Crystal record: ZrMoCo6 (Pmm2)

This crystal was modelled from ZrMoNi6 (Pmm2; itself made from TaNi3 by substitution) by replacing Ni by Co.

Method
The geometry is from PBE (GPAW, 650 eV cutoff) under symmetry constraints. Single-point runs followed with LAK (VASP). Values from the machine-learned potential SevenNet-l3i5 follow a separate relaxation.

Computing times, on virtual CPUs of a shared server
Method | k-points | One run
PBE (GPAW) | 8×7×8 | 8.8 min on 8 CPUs
LAK (VASP) | 8×7×8 | not given
SevenNet-l3i5 | n/a | under 1 s on 1 CPU
One run is the wall time to compute the 8-atom cell from scratch, at fixed geometry with those k-points, plus any analysis of its bands, orbitals and charges, which differs between methods.

The density of states is a broadened average over interpolated bands, and can be 20% or more from the value at the Fermi level itself. The spins were started parallel, and another order may lie lower.

Properties
Property | PBE | SevenNet-l3i5 | LAK
Formation energy (eV/atom) | −0.078 | −0.121 | n/a
Spin moment per atom (μB) | 0.47 | n/a | 0.95
Volume per atom (Å³) | 12.35 | 12.52 | n/a
Bulk modulus (GPa) | n/a | 175 | n/a
Density of states at E_F (states/eV per atom) | 1.16 | n/a | 0.93

It has no band gap in PBE, and the states at the Fermi level are mainly Co d.

Stability
At 0 K, SevenNet-l3i5 finds it unstable, with imaginary vibration in a supercell of 64 atoms (down to 67i cm⁻¹).

Structure
The crystal is orthorhombic (Pmm2). Its primitive cell in fractional coordinates:
a, b, c = 4.123, 5.209, 4.602 Å; α, β, γ = 90°, 90°, 90°
Co 0.5 0 0.7177
Co 0 0.5 0.3183
Co 0 0.2589 0.8397
Co 0.5 0.2699 0.1468
Co 0 0.7411 0.8397
Co 0.5 0.7301 0.1468
Zr 0 0 0.3472
Mo 0.5 0.5 0.6438